Monoclinic MnFeGe2 from first principles

The starting structure is that of MnSi (P2_13), with Si replaced by Ge and half of the Mn replaced by Fe in one ordered arrangement.

PBE: plane-wave DFT, gave the structure
PET-OMat-S: machine-learned potential, relaxed for itself

Computing times, on virtual CPUs of a shared Intel Xeon (Granite Rapids) server
Method | k-points | One run
PBE | 8×8×8 | 2 min on 16 CPUs
PET-OMat-S | n/a | under 1 s on 1 CPU
One run is the wall time to compute the 8-atom cell from scratch, at fixed geometry with those k-points, plus any analysis of its bands, orbitals and charges, which differs between methods.

The density of states is a broadened average over interpolated bands, and can be 20% or more from the value at the Fermi level itself. The formation energy's elemental references include antiferromagnetic fcc Mn. The spins were started parallel, and another order may lie lower.

Formation energy (eV/atom): PBE gives −0.104, PET-OMat-S gives −0.115
Spin moment per atom (μB): PBE gives 0.78
Volume per atom (Å³): PBE gives 13.08, PET-OMat-S gives 13.18
Bulk modulus (GPa): PET-OMat-S gives 120
Density of states at E_F (states/eV per atom): PBE gives 0.70

It has no band gap in PBE, and the states at the Fermi level are mainly Fe d and Mn d.

At 0 K, PET-OMat-S finds no imaginary vibration in a supercell of 64 atoms.

The crystal is monoclinic (P21). Its primitive cell in POSCAR format:
MnFeGe2
1.0
4.7092 0 -0.0164
0 4.7134 0
-0.0164 0 4.7141
Mn Fe Ge
2 2 4
Direct
0.135 0.8642 0.1114
0.865 0.3642 0.8886
0.3636 0.1353 0.617
0.6364 0.6353 0.383
0.6565 0.8436 0.9037
0.84 0.1569 0.4086
0.16 0.6569 0.5914
0.3435 0.3436 0.0963